Cubic TiNiSi from first principles

The starting structure is that of NiSi2 (Fm-3m), with 1/2 of the Si replaced by Ti in one ordered arrangement.

How was it computed?
The geometry is from PBE (Quantum ESPRESSO, 45 Ry cutoff) under symmetry constraints. Single-point runs followed with PBEsol (VASP). Values from the machine-learned potential MACE-MPA-0+D3(BJ) follow a separate relaxation.

Computing times, on virtual CPUs of a shared server
Method | k-points | One run
PBE (Quantum ESPRESSO) | 9×9×9 | 73 s on 1 CPU
PBEsol (VASP) | 9×9×9 | not given
MACE-MPA-0+D3(BJ) | n/a | under 1 s on 1 CPU
One run is the wall time to compute the 3-atom cell from scratch, at fixed geometry with those k-points, plus any analysis of its bands, orbitals and charges, which differs between methods.

The properties listed below are for a state with no moment on Ni.

Where are the atoms?
The crystal is cubic (F-43m). Its primitive cell in fractional coordinates:
a, b, c = 3.944, 3.944, 3.944 Å; α, β, γ = 60°, 60°, 60°
Si 0.25 0.25 0.25
Ti 0.75 0.75 0.75
Ni 0 0 0

What does the calculation predict?
Property | Method and value
Band gap (eV) | PBE gives 0.76, PBEsol gives 0.73
Formation energy (eV/atom) | PBE gives −0.755, MACE-MPA-0+D3(BJ) gives −0.745
Volume per atom (Å³) | PBE gives 14.46, MACE-MPA-0+D3(BJ) gives 13.90
Bulk modulus (GPa) | MACE-MPA-0+D3(BJ) gives 160
Harmonic-mean electron mass (m_e) | PBEsol gives 0.879
Harmonic-mean hole mass (m_e) | PBEsol gives 1.13
Shear modulus (GPa) | MACE-MPA-0+D3(BJ) gives 75
Highest TO phonon at Γ (cm⁻¹) | MACE-MPA-0+D3(BJ) gives 336

In PBE the gap is indirect; the valence edge is mainly Ti d; the conduction edge is mainly Ni d and Ti d.

What has been measured?
A sample of this composition has been made, with a cell that fits Pnma (Landrum et al., 1998).

What is known of its stability?
At 0 K, PBE in the program VASP finds no imaginary vibration at the zone centre.